Relaxed structures: Cd5S3Se2

In Cd5S3Se2, every Cd atom was replaced by Mg, Zn or Hg. Each began in the structure of Cd5S3Se2, and the atoms and the lattice relaxed within its symmetry.

Mg5S3Se2 (Cm), relaxed in r2SCAN (VASP):
{"group": "Cm", "cell": {"a": 13.517, "b": 4.079, "c": 9.993, "beta": 119.6}, "sites": [["Mg", "2a", 0.0036, 0, 0.0013], ["Mg", "2a", 0.0895, 0.5, 0.3874], ["Mg", "2a", 0.2088, 0, 0.8103], ["Mg", "2a", 0.2988, 0.5, 0.1918], ["Mg", "2a", 0.3991, 0, 0.6097], ["S", "2a", 0.201, 0, 0.0503], ["S", "2a", 0.4056, 0, 0.8591], ["S", "2a", 0.4955, 0.5, 0.2418], ["Se", "2a", 0.1017, 0.5, 0.6517], ["Se", "2a", 0.2964, 0.5, 0.4467]]}

Mg5S3Se2 (Cm), relaxed in PBEsol (VASP):
{"group": "Cm", "cell": {"a": 13.507, "b": 4.077, "c": 9.987, "beta": 119.61}, "sites": [["Mg", "2a", 0.0038, 0, 0.0013], ["Mg", "2a", 0.0891, 0.5, 0.3869], ["Mg", "2a", 0.209, 0, 0.8106], ["Mg", "2a", 0.2988, 0.5, 0.1915], ["Mg", "2a", 0.3989, 0, 0.6101], ["S", "2a", 0.2011, 0, 0.0504], ["S", "2a", 0.4059, 0, 0.8597], ["S", "2a", 0.4955, 0.5, 0.2415], ["Se", "2a", 0.1017, 0.5, 0.6516], ["Se", "2a", 0.2963, 0.5, 0.4464]]}

Zn5S3Se2 (Cm), relaxed in PBEsol (VASP):
{"group": "Cm", "cell": {"a": 12.824, "b": 3.87, "c": 9.477, "beta": 119.55}, "sites": [["S", "2a", 0.2008, 0, 0.0503], ["S", "2a", 0.4051, 0, 0.859], ["S", "2a", 0.4959, 0.5, 0.2421], ["Se", "2a", 0.1014, 0.5, 0.6512], ["Se", "2a", 0.2969, 0.5, 0.447], ["Zn", "2a", 0.0033, 0, 0.0009], ["Zn", "2a", 0.0898, 0.5, 0.387], ["Zn", "2a", 0.2086, 0, 0.8104], ["Zn", "2a", 0.2992, 0.5, 0.1914], ["Zn", "2a", 0.399, 0, 0.6107]]}

Hg5S3Se2 (Cm), relaxed in r2SCAN (VASP):
{"group": "Cm", "cell": {"a": 14.173, "b": 4.271, "c": 10.459, "beta": 119.63}, "sites": [["Hg", "2a", 0.0058, 0, 0.0014], ["Hg", "2a", 0.089, 0.5, 0.3881], ["Hg", "2a", 0.2084, 0, 0.8076], ["Hg", "2a", 0.2995, 0.5, 0.194], ["Hg", "2a", 0.3981, 0, 0.6097], ["S", "2a", 0.2016, 0, 0.0501], ["S", "2a", 0.4055, 0, 0.8594], ["S", "2a", 0.4958, 0.5, 0.2419], ["Se", "2a", 0.1004, 0.5, 0.6508], ["Se", "2a", 0.2959, 0.5, 0.447]]}

Hg5S3Se2 (Cm), relaxed in PBEsol (VASP):
{"group": "Cm", "cell": {"a": 14.055, "b": 4.237, "c": 10.376, "beta": 119.61}, "sites": [["Hg", "2a", 0.005, 0, 0.0012], ["Hg", "2a", 0.0893, 0.5, 0.3878], ["Hg", "2a", 0.2084, 0, 0.8084], ["Hg", "2a", 0.2993, 0.5, 0.1935], ["Hg", "2a", 0.3986, 0, 0.6099], ["S", "2a", 0.2014, 0, 0.0502], ["S", "2a", 0.4054, 0, 0.8593], ["S", "2a", 0.4958, 0.5, 0.242], ["Se", "2a", 0.1007, 0.5, 0.6507], ["Se", "2a", 0.2961, 0.5, 0.447]]}

Hg5S3Se2 (Cm), held on the lattice of Cd5S3Se2, relaxed in r2SCAN (VASP):
{"group": "Cm", "cell": {"a": 14.033, "b": 4.233, "c": 10.367, "beta": 119.58}, "sites": [["Hg", "2a", 0.0064, 0, 0.0013], ["Hg", "2a", 0.0881, 0.5, 0.3877], ["Hg", "2a", 0.2086, 0, 0.8073], ["Hg", "2a", 0.2995, 0.5, 0.1944], ["Hg", "2a", 0.3976, 0, 0.6099], ["S", "2a", 0.2022, 0, 0.0502], ["S", "2a", 0.4059, 0, 0.8601], ["S", "2a", 0.4958, 0.5, 0.2415], ["Se", "2a", 0.1002, 0.5, 0.6507], ["Se", "2a", 0.2956, 0.5, 0.4469]]}

Hg5S3Se2 (Cm), held on the lattice of Cd5S3Se2, relaxed in PBEsol (VASP):
{"group": "Cm", "cell": {"a": 13.915, "b": 4.198, "c": 10.281, "beta": 119.57}, "sites": [["Hg", "2a", 0.0057, 0, 0.0012], ["Hg", "2a", 0.0885, 0.5, 0.3874], ["Hg", "2a", 0.2085, 0, 0.808], ["Hg", "2a", 0.2993, 0.5, 0.1938], ["Hg", "2a", 0.3982, 0, 0.6102], ["S", "2a", 0.2019, 0, 0.0503], ["S", "2a", 0.4058, 0, 0.86], ["S", "2a", 0.4958, 0.5, 0.2416], ["Se", "2a", 0.1005, 0.5, 0.6506], ["Se", "2a", 0.2958, 0.5, 0.447]]}
